Relaxed structures: CaRhN

Films of CaRhN with (110) faces were cut to different thicknesses. Each has the bulk's composition, and bare surfaces. Indices refer to the conventional cell of the ordered crystal (P4/mmm). The in-plane lattice was held at the bulk's, and all atoms relaxed.

CaRhN (P4/mmm), relaxed in r2SCAN+SOC:
{"group": "P4/mmm", "cell": {"a": 3.589, "c": 3.745}, "sites": [["Ca", "1a", 0, 0, 0], ["N", "1c", 0.5, 0.5, 0], ["Rh", "1d", 0.5, 0.5, 0.5]]}

The (110) surface of CaRhN (P4/mmm), 5.0 Å film, relaxed in r2SCAN:
6
Lattice="3.7448 0 0 0 5.0758 0 0 0 15.5127" pbc="T T F"
N 0 0 6.531
Ca 0 2.538 6.491
Rh 1.872 0 6.596
Rh 1.872 2.538 8.917
Ca 0 0 9.021
N 0 2.538 8.982

The (110) surface of CaRhN (P4/mmm), 5.0 Å film, relaxed in PBEsol:
6
Lattice="3.7279 0 0 0 5.026 0 0 0 15.5127" pbc="T T F"
Ca 0 2.513 6.487
N 0 0 6.56
Rh 1.864 0 6.635
Rh 1.864 2.513 8.877
Ca 0 0 9.026
N 0 2.513 8.953

The (110) surface of CaRhN (P4/mmm), 5.0 Å film, relaxed in r2SCAN+SOC:
6
Lattice="3.7461 0 0 0 5.0754 0 0 0 15.5127" pbc="T T F"
N 0 0 6.532
Ca 0 2.538 6.491
Rh 1.873 0 6.597
Rh 1.873 2.538 8.916
Ca 0 0 9.022
N 0 2.538 8.981

The (110) surface of CaRhN (P4/mmm), 7.5 Å film, relaxed in r2SCAN:
9
Lattice="3.7448 0 0 0 5.0758 0 0 0 18.0254" pbc="T T F"
N 0 0 6.472
Rh 1.872 0 6.523
Ca 0 2.538 6.52
Ca 0 0 9.013
N 0 2.538 9.013
Rh 1.872 2.538 9.013
Rh 1.872 0 11.503
Ca 0 2.538 11.506
N 0 0 11.553

The (110) surface of CaRhN (P4/mmm), 7.5 Å film, relaxed in PBEsol:
9
Lattice="3.7279 0 0 0 5.026 0 0 0 18.0254" pbc="T T F"
N 0 0 6.503
Ca 0 2.513 6.54
Rh 1.864 0 6.563
Ca 0 0 9.013
N 0 2.513 9.013
Rh 1.864 2.513 9.013
N 0 0 11.523
Rh 1.864 0 11.462
Ca 0 2.513 11.485

The (110) surface of CaRhN (P4/mmm), 7.5 Å film, relaxed in r2SCAN+SOC:
9
Lattice="3.7461 0 0 0 5.0754 0 0 0 18.0254" pbc="T T F"
N 0 0 6.472
Rh 1.873 0 6.524
Ca 0 2.538 6.519
Ca 0 0 9.013
N 0 2.538 9.013
Rh 1.873 2.538 9.013
Rh 1.873 0 11.502
Ca 0 2.538 11.506
N 0 0 11.553

The (110) surface of CaRhN (P4/mmm), 10.1 Å film, relaxed in r2SCAN:
12
Lattice="3.7448 0 0 0 5.0758 0 0 0 20.538" pbc="T T F"
N 0 0 6.493
Ca 0 2.538 6.478
Rh 1.872 0 6.552
Rh 1.872 2.538 8.921
Ca 0 0 9.038
N 0 2.538 8.954
Ca 0 2.538 11.5
N 0 0 11.584
Rh 1.872 0 11.617
N 0 2.538 14.045
Rh 1.872 2.538 13.986
Ca 0 0 14.06

The (110) surface of CaRhN (P4/mmm), 10.1 Å film, relaxed in PBEsol:
12
Lattice="3.7279 0 0 0 5.026 0 0 0 20.538" pbc="T T F"
N 0 0 6.549
Ca 0 2.513 6.498
Rh 1.864 0 6.623
Rh 1.864 2.513 8.91
N 0 2.513 8.95
Ca 0 0 9.064
Ca 0 2.513 11.474
N 0 0 11.588
Rh 1.864 0 11.628
Rh 1.864 2.513 13.915
Ca 0 0 14.04
N 0 2.513 13.99

The (110) surface of CaRhN (P4/mmm), 10.1 Å film, relaxed in r2SCAN+SOC:
12
Lattice="3.7461 0 0 0 5.0754 0 0 0 20.538" pbc="T T F"
N 0 0 6.495
Ca 0 2.538 6.478
Rh 1.873 0 6.554
Rh 1.873 2.538 8.92
Ca 0 0 9.04
N 0 2.538 8.952
Ca 0 2.538 11.498
N 0 0 11.586
Rh 1.873 0 11.618
N 0 2.538 14.043
Rh 1.873 2.538 13.984
Ca 0 0 14.06

The (110) surface of CaRhN (P4/mmm), 12.6 Å film, relaxed in r2SCAN:
15
Lattice="3.7448 0 0 0 5.0758 0 0 0 23.0507" pbc="T T F"
N 0 0 6.472
Rh 1.872 0 6.53
Ca 0 2.538 6.485
Rh 1.872 2.538 8.935
Ca 0 0 9.016
N 0 2.538 8.967
N 0 0 11.525
Rh 1.872 0 11.525
Ca 0 2.538 11.525
Ca 0 0 14.035
N 0 2.538 14.084
Rh 1.872 2.538 14.116
Rh 1.872 0 16.521
N 0 0 16.579
Ca 0 2.538 16.566

The (110) surface of CaRhN (P4/mmm), 12.6 Å film, relaxed in PBEsol:
15
Lattice="3.7279 0 0 0 5.026 0 0 0 23.0507" pbc="T T F"
N 0 0 6.532
Ca 0 2.513 6.524
Rh 1.864 0 6.604
Rh 1.864 2.513 8.948
Ca 0 0 9.046
N 0 2.513 8.986
N 0 0 11.525
Rh 1.864 0 11.525
Ca 0 2.513 11.525
Ca 0 0 14.005
N 0 2.513 14.065
Rh 1.864 2.513 14.102
Rh 1.864 0 16.447
N 0 0 16.519
Ca 0 2.513 16.527

The (110) surface of CaRhN (P4/mmm), 12.6 Å film, relaxed in r2SCAN+SOC:
15
Lattice="3.7461 0 0 0 5.0754 0 0 0 23.0507" pbc="T T F"
N 0 0 6.472
Rh 1.873 0 6.531
Ca 0 2.538 6.485
Rh 1.873 2.538 8.936
Ca 0 0 9.016
N 0 2.538 8.967
N 0 0 11.525
Rh 1.873 0 11.525
Ca 0 2.538 11.525
Ca 0 0 14.035
N 0 2.538 14.084
Rh 1.873 2.538 14.115
Rh 1.873 0 16.519
N 0 0 16.579
Ca 0 2.538 16.566
